Relaxed structures: Zr2InAl

One point defect at a time was put into Zr2InAl: Al vacancy; Zr vacancy; Al-on-In antisite. The perfect cell has 32 atoms. Its lattice was held, and the atoms relaxed.

Zr2InAl (P4/mmm), relaxed in PBEsol:
{"group": "P4/mmm", "cell": {"a": 3.046, "c": 8.623}, "sites": [["Al", "1d", 0.5, 0.5, 0.5], ["In", "1c", 0.5, 0.5, 0], ["Zr", "2g", 0, 0, 0.2678]]}

Zr2InAl (P4/mmm), relaxed in r2SCAN+D3(BJ):
{"group": "P4/mmm", "cell": {"a": 3.058, "c": 8.662}, "sites": [["Al", "1d", 0.5, 0.5, 0.5], ["In", "1c", 0.5, 0.5, 0], ["Zr", "2g", 0, 0, 0.2683]]}

A neutral Al vacancy in Zr2InAl (P4/mmm), 32-atom cell, relaxed in r2SCAN:
{"group": "I4/mmm", "cell": {"a": 8.696, "c": 17.428}, "sites": [["Al", "2b", 0, 0, 0.5], ["Al", "4c", 0, 0.5, 0], ["Al", "8h", 0.2461, 0.2461, 0.5], ["In", "4d", 0, 0.5, 0.25], ["In", "4e", 0, 0, 0.2467], ["In", "8f", 0.25, 0.25, 0.25], ["Zr", "16n", 0, 0.2497, 0.1123], ["Zr", "16n", 0, 0.2502, 0.3829]]}

A neutral Al vacancy in Zr2InAl (P4/mmm), 32-atom cell, relaxed in PBEsol:
{"group": "I4/mmm", "cell": {"a": 8.617, "c": 17.246}, "sites": [["Al", "2b", 0, 0, 0.5], ["Al", "4c", 0, 0.5, 0], ["Al", "8h", 0.2465, 0.2465, 0.5], ["In", "4d", 0, 0.5, 0.25], ["In", "4e", 0, 0, 0.2473], ["In", "8f", 0.25, 0.25, 0.25], ["Zr", "16n", 0, 0.2489, 0.1129], ["Zr", "16n", 0, 0.2503, 0.3827]]}

A neutral Zr vacancy in Zr2InAl (P4/mmm), 32-atom cell, relaxed in r2SCAN:
{"group": "I4mm", "cell": {"a": 8.696, "c": 17.428}, "sites": [["Al", "8d", 0, 0.2497, 0.7486], ["Al", "8d", 0, 0.2513, 0.2506], ["In", "8d", 0, 0.2476, 0.0003], ["In", "8d", 0, 0.2507, 0.5012], ["Zr", "2a", 0, 0, 0.3682], ["Zr", "2a", 0, 0, 0.6331], ["Zr", "2a", 0, 0, 0.8638], ["Zr", "4b", 0, 0.5, 0.1349], ["Zr", "4b", 0, 0.5, 0.3657], ["Zr", "8c", 0.2395, 0.2395, 0.1344], ["Zr", "8c", 0.249, 0.249, 0.3649]]}

A neutral Zr vacancy in Zr2InAl (P4/mmm), 32-atom cell, relaxed in PBEsol:
{"group": "I4mm", "cell": {"a": 8.617, "c": 17.246}, "sites": [["Al", "8d", 0, 0.2479, 0.2502], ["Al", "8d", 0, 0.2487, 0.7486], ["In", "8d", 0, 0.2477, 0.0005], ["In", "8d", 0, 0.2515, 0.5011], ["Zr", "2a", 0, 0, 0.3695], ["Zr", "2a", 0, 0, 0.6323], ["Zr", "2a", 0, 0, 0.8648], ["Zr", "4b", 0, 0.5, 0.135], ["Zr", "4b", 0, 0.5, 0.3654], ["Zr", "8c", 0.2405, 0.2405, 0.1339], ["Zr", "8c", 0.249, 0.249, 0.3654]]}

A neutral Al-on-In antisite in Zr2InAl (P4/mmm), 32-atom cell, relaxed in r2SCAN:
{"group": "I4/mmm", "cell": {"a": 8.696, "c": 17.428}, "sites": [["Al", "2a", 0, 0, 0], ["Al", "4d", 0, 0.5, 0.25], ["Al", "4e", 0, 0, 0.2505], ["Al", "8f", 0.25, 0.25, 0.25], ["In", "2b", 0, 0, 0.5], ["In", "4c", 0, 0.5, 0], ["In", "8h", 0.246, 0.246, 0], ["Zr", "16n", 0, 0.2482, 0.1335], ["Zr", "16n", 0, 0.2503, 0.3663]]}

A neutral Al-on-In antisite in Zr2InAl (P4/mmm), 32-atom cell, relaxed in PBEsol:
{"group": "I4/mmm", "cell": {"a": 8.617, "c": 17.246}, "sites": [["Al", "2a", 0, 0, 0], ["Al", "4d", 0, 0.5, 0.25], ["Al", "4e", 0, 0, 0.2506], ["Al", "8f", 0.25, 0.25, 0.25], ["In", "2b", 0, 0, 0.5], ["In", "4c", 0, 0.5, 0], ["In", "8h", 0.2462, 0.2462, 0], ["Zr", "16n", 0, 0.2481, 0.1332], ["Zr", "16n", 0, 0.2503, 0.3666]]}

A neutral Al-on-In antisite in Zr2InAl (P4/mmm), 32-atom cell, relaxed in r2SCAN+D3(BJ):
{"group": "I4/mmm", "cell": {"a": 8.649, "c": 17.325}, "sites": [["Al", "2a", 0, 0, 0], ["Al", "4d", 0, 0.5, 0.25], ["Al", "4e", 0, 0, 0.2506], ["Al", "8f", 0.25, 0.25, 0.25], ["In", "2b", 0, 0, 0.5], ["In", "4c", 0, 0.5, 0], ["In", "8h", 0.246, 0.246, 0], ["Zr", "16n", 0, 0.2482, 0.1334], ["Zr", "16n", 0, 0.2503, 0.3664]]}
